Computed properties of MnCo4 (R-3m)

MnCo4 was built from MnFe4 (R-3m; itself made from Fe by substitution) by replacing Fe by Co.

The geometry is from PBEsol (VASP, 500 eV cutoff) under symmetry constraints. Values from the machine-learned potential MACE-MPA-0 follow a separate relaxation.

Computing times, on virtual CPUs of a shared server
Method | k-points | One run
PBEsol (VASP) | 16×16×16 | 3.5 min on 12 CPUs
MACE-MPA-0 | n/a | under 1 s on 1 CPU
One run is the wall time to compute the 5-atom cell from scratch, at fixed geometry with those k-points, plus any analysis of its bands, orbitals and charges, which differs between methods.

The formation energy's elemental references include antiferromagnetic fcc Mn. Bulk MnCo4 was computed with parallel spins. At its relaxed geometry under PBEsol, one antiparallel start ends about 45 meV per magnetic atom higher, and no other order was tried.

data_MnCo4
_symmetry_space_group_name_H-M 'R-3m'
_symmetry_Int_Tables_number 166
_cell_length_a 2.432
_cell_length_b 2.432
_cell_length_c 29.782
_cell_angle_alpha 90
_cell_angle_beta 90
_cell_angle_gamma 120
loop_
_atom_site_label
_atom_site_fract_x
_atom_site_fract_y
_atom_site_fract_z
Mn1 0 0 0.5
Co1 0 0 0.3001
Co2 0 0 0.1008

Formation energy (eV/atom): MACE-MPA-0 gives 0.052
Volume per atom (Å³): MACE-MPA-0 gives 10.83
Bulk modulus (GPa): MACE-MPA-0 gives 159

At 0 K, MACE-MPA-0 finds no imaginary vibration in a supercell of 80 atoms. In PBEsol it is unstable against its elements.